Relaxed structures: AlB4N5

One point defect at a time was put into AlB4N5: Al-on-B antisite; N vacancy (3-fold site); O interstitial. The perfect cell has 30 atoms. Its lattice was held, and the atoms relaxed.

A neutral Al-on-B antisite in AlB4N5 (I-4), 30-atom cell, relaxed in HSE06 (VASP):
30
Lattice="0 5.9215 0 5.9215 0 0 -2.9607 2.9607 -5.6668" pbc="T T T"
B 1.16 8.308 -5.659
N 1.712 3.6 -4.85
N -1.66 8.23 -4.861
N 2.817 6.002 -4.82
N -0.52 4.546 -4.699
N 0.635 7.249 -4.585
Al 2.955 2.881 -3.771
B 0.637 4.096 -3.817
Al -1.832 5.321 -3.774
B 1.759 6.517 -3.771
B -0.571 7.785 -3.781
N 1.306 5.249 -2.973
N -1.239 6.724 -2.878
N 0.015 2.989 -2.831
N 2.276 1.636 -2.687
N 3.561 4.097 -2.596
B 3.548 1.177 -1.883
B 1.146 2.384 -1.856
B 2.364 4.729 -1.883
Al 0.04 5.953 -1.878
B 4.764 3.516 -1.84
N 4.264 2.29 -1.045
N 1.625 3.625 -1.046
N 2.97 5.898 -0.963
N 5.242 4.656 -0.852
N 0.678 1.317 -0.797
B 1.846 0.561 -0.007
B 5.318 1.807 -0.032
Al 2.978 2.991 -0.018
B 0.538 4.141 -0.048

A neutral Al-on-B antisite in AlB4N5 (I-4), 30-atom cell, relaxed in PBEsol (VASP):
30
Lattice="0 5.9366 0 5.9366 0 0 -2.9683 2.9683 -5.6854" pbc="T T T"
B 1.162 8.328 -5.677
N 1.716 3.61 -4.869
N -1.662 8.249 -4.881
N 2.821 6.019 -4.837
N -0.519 4.553 -4.714
N 0.638 7.271 -4.596
Al 2.963 2.887 -3.783
B 0.641 4.105 -3.829
Al -1.838 5.332 -3.787
B 1.763 6.535 -3.783
B -0.574 7.807 -3.794
N 1.313 5.261 -2.986
N -1.244 6.746 -2.89
N 0.016 2.998 -2.84
N 2.28 1.638 -2.692
N 3.571 4.105 -2.599
B 3.557 1.18 -1.889
B 1.148 2.389 -1.862
B 2.369 4.742 -1.889
Al 0.041 5.969 -1.885
B 4.777 3.525 -1.845
N 4.277 2.294 -1.05
N 1.626 3.635 -1.052
N 2.977 5.913 -0.967
N 5.253 4.666 -0.852
N 0.681 1.322 -0.796
B 1.851 0.563 -0.009
B 5.332 1.811 -0.03
Al 2.985 3 -0.018
B 0.54 4.153 -0.047

A neutral Al-on-B antisite in AlB4N5 (I-4), 30-atom cell, relaxed in r2SCAN (VASP):
30
Lattice="0 5.9449 0 5.9449 0 0 -2.9725 2.9725 -5.6892" pbc="T T T"
B 1.166 8.341 -5.681
N 1.72 3.613 -4.867
N -1.67 8.265 -4.876
N 2.832 6.023 -4.837
N -0.524 4.569 -4.718
N 0.636 7.273 -4.606
Al 2.966 2.896 -3.786
B 0.637 4.114 -3.833
Al -1.837 5.343 -3.788
B 1.766 6.542 -3.786
B -0.573 7.812 -3.795
N 1.308 5.273 -2.982
N -1.241 6.745 -2.887
N 0.015 3 -2.842
N 2.289 1.646 -2.702
N 3.574 4.115 -2.613
B 3.564 1.184 -1.893
B 1.152 2.393 -1.863
B 2.374 4.746 -1.89
Al 0.04 5.976 -1.885
B 4.779 3.531 -1.848
N 4.278 2.303 -1.047
N 1.636 3.636 -1.048
N 2.981 5.922 -0.966
N 5.265 4.676 -0.857
N 0.678 1.319 -0.804
B 1.853 0.564 -0.005
B 5.339 1.813 -0.033
Al 2.989 3.001 -0.018
B 0.54 4.157 -0.048

A neutral N vacancy (3-fold site) in AlB4N5 (I-4), 30-atom cell, spin-polarized, relaxed in HSE06 (VASP):
29
Lattice="0 5.9215 0 5.9215 0 0 -2.9607 2.9607 -5.6668" pbc="T T T"
B -1.134 3.549 -5.64
B -2.448 7.032 -5.551
B 1.165 8.289 -5.628
N 1.673 3.615 -4.843
N -1.648 8.217 -4.832
N -0.633 4.665 -4.65
N 2.922 5.902 -4.67
N 0.632 7.192 -4.622
Al 2.969 2.978 -3.75
B 0.601 4.137 -3.819
B -1.761 5.344 -3.775
B 1.768 6.462 -3.764
B -0.564 7.714 -3.795
N -1.273 6.591 -2.95
N 1.326 5.22 -2.922
N 0.041 2.968 -2.802
N 2.287 1.658 -2.698
N 3.717 4.281 -2.736
B 3.559 1.172 -1.896
B 1.107 2.262 -1.912
B 2.526 4.797 -1.948
Al 0.013 5.874 -1.869
B 4.797 3.532 -1.849
N 4.208 2.332 -1.058
N 2.997 5.932 -0.944
N 0.645 1.304 -0.816
N 5.301 4.586 -0.785
Al 2.677 3.144 -0.225
B 5.285 1.818 -0.01

A neutral N vacancy (3-fold site) in AlB4N5 (I-4), 30-atom cell, spin-polarized, relaxed in PBEsol (VASP):
29
Lattice="0 5.9366 0 5.9366 0 0 -2.9683 2.9683 -5.6854" pbc="T T T"
B -1.138 3.56 -5.659
B -2.463 7.058 -5.563
B 1.167 8.309 -5.647
N 1.675 3.625 -4.862
N -1.649 8.234 -4.852
N -0.635 4.676 -4.665
N 2.932 5.916 -4.686
N 0.635 7.21 -4.635
Al 2.976 2.985 -3.761
B 0.602 4.146 -3.831
B -1.764 5.358 -3.789
B 1.772 6.48 -3.775
B -0.564 7.733 -3.806
N -1.278 6.609 -2.963
N 1.333 5.23 -2.934
N 0.043 2.976 -2.81
N 2.292 1.658 -2.704
N 3.73 4.295 -2.742
B 2.532 4.811 -1.954
B 3.57 1.174 -1.903
B 1.114 2.273 -1.909
B 4.811 3.54 -1.856
Al 0.014 5.89 -1.877
N 4.221 2.336 -1.064
N 3.004 5.947 -0.947
N 0.646 1.307 -0.813
N 5.313 4.596 -0.786
Al 2.678 3.155 -0.236
B 5.297 1.821 -0.011

A neutral N vacancy (3-fold site) in AlB4N5 (I-4), 30-atom cell, spin-polarized, relaxed in r2SCAN (VASP):
29
Lattice="0 5.9449 0 5.9449 0 0 -2.9725 2.9725 -5.6892" pbc="T T T"
B -1.14 3.564 -5.66
B -2.456 7.061 -5.574
B 1.171 8.323 -5.649
N 1.681 3.628 -4.859
N -1.657 8.253 -4.845
N -0.635 4.687 -4.671
N 2.933 5.926 -4.689
N 0.631 7.219 -4.644
Al 2.98 2.989 -3.765
B 0.604 4.156 -3.834
B -1.767 5.364 -3.787
B 1.774 6.486 -3.781
B -0.566 7.741 -3.81
N -1.274 6.613 -2.958
N 1.328 5.244 -2.932
N 0.043 2.978 -2.811
N 2.299 1.667 -2.712
N 3.728 4.294 -2.749
B 2.536 4.814 -1.954
B 3.574 1.178 -1.904
B 1.116 2.272 -1.919
B 4.816 3.545 -1.855
Al 0.016 5.898 -1.876
N 4.221 2.344 -1.06
N 3.009 5.956 -0.948
N 0.646 1.307 -0.823
N 5.325 4.608 -0.791
Al 2.686 3.154 -0.226
B 5.304 1.824 -0.011

A neutral O interstitial in AlB4N5 (I-4), 30-atom cell, relaxed in HSE06 (VASP):
31
Lattice="0 5.9215 0 5.9215 0 0 -2.9607 2.9607 -5.6668" pbc="T T T"
Al -0.023 5.96 -5.657
B -1.118 3.57 -5.63
B -2.407 7.144 -5.598
B 1.159 8.308 -5.603
N 1.655 3.629 -4.838
N -1.63 8.274 -4.806
N 2.975 5.867 -4.747
N -0.646 4.635 -4.59
N 0.698 7.23 -4.544
Al 3 3.032 -3.784
B 0.569 4.119 -3.772
B 1.866 6.381 -3.818
B -1.762 5.33 -3.743
B -0.556 7.736 -3.747
N 1.317 5.226 -2.956
N -1.163 6.525 -2.953
N 2.67 7.275 -2.942
N -0.119 3.035 -2.77
N 3.618 4.312 -2.666
O 1.984 2.431 -2.524
B 3.69 1.052 -1.913
B 2.372 4.798 -1.871
B 4.7 3.586 -1.844
Al 0.074 5.882 -1.848
B 0.92 2.587 -1.686
N 4.225 2.295 -1.072
N 1.566 3.749 -0.934
N 2.981 5.925 -0.916
N 0.659 1.321 -0.817
N 5.232 4.651 -0.759
B 5.323 1.791 -0.016

A neutral O interstitial in AlB4N5 (I-4), 30-atom cell, relaxed in PBEsol (VASP):
31
Lattice="0 5.9366 0 5.9366 0 0 -2.9683 2.9683 -5.6854" pbc="T T T"
B -1.121 3.581 -5.651
Al -0.025 5.975 -5.682
B -2.417 7.165 -5.613
B 1.159 8.328 -5.621
N 1.656 3.638 -4.855
N 2.982 5.883 -4.763
N -1.631 8.295 -4.824
N -0.648 4.645 -4.604
N 0.7 7.25 -4.557
Al 3.009 3.041 -3.796
B 0.571 4.127 -3.785
B -1.766 5.343 -3.757
B 1.866 6.399 -3.832
B -0.558 7.755 -3.761
N 1.321 5.237 -2.971
N -1.164 6.542 -2.968
N 2.678 7.29 -2.954
N -0.118 3.04 -2.782
N 3.63 4.328 -2.672
O 2.007 2.444 -2.506
B 3.704 1.051 -1.921
B 4.712 3.596 -1.85
B 2.376 4.812 -1.878
Al 0.075 5.894 -1.853
B 0.916 2.592 -1.689
N 4.239 2.297 -1.08
N 1.562 3.767 -0.939
N 2.988 5.941 -0.92
N 0.662 1.325 -0.816
N 5.24 4.66 -0.758
B 5.335 1.795 -0.015

A neutral O interstitial in AlB4N5 (I-4), 30-atom cell, relaxed in r2SCAN (VASP):
31
Lattice="0 5.9449 0 5.9449 0 0 -2.9725 2.9725 -5.6892" pbc="T T T"
B -1.123 3.585 -5.651
Al -0.023 5.984 -5.679
B -2.415 7.175 -5.624
B 1.167 8.341 -5.625
N 1.665 3.642 -4.853
N 2.985 5.89 -4.766
N -1.64 8.311 -4.822
N -0.646 4.656 -4.611
N 0.698 7.256 -4.565
Al 3.008 3.039 -3.795
B 0.571 4.138 -3.787
B -1.766 5.349 -3.758
B 1.874 6.404 -3.832
B -0.558 7.765 -3.763
N 1.319 5.249 -2.964
N -1.166 6.549 -2.963
N 2.686 7.302 -2.96
N -0.121 3.047 -2.779
N 3.63 4.326 -2.68
O 1.989 2.444 -2.535
B 3.703 1.058 -1.921
B 4.717 3.6 -1.854
B 2.382 4.817 -1.879
Al 0.074 5.908 -1.856
B 0.925 2.595 -1.692
N 4.236 2.306 -1.074
N 1.575 3.76 -0.932
N 2.993 5.949 -0.92
N 0.659 1.325 -0.824
N 5.255 4.675 -0.766
B 5.345 1.797 -0.014
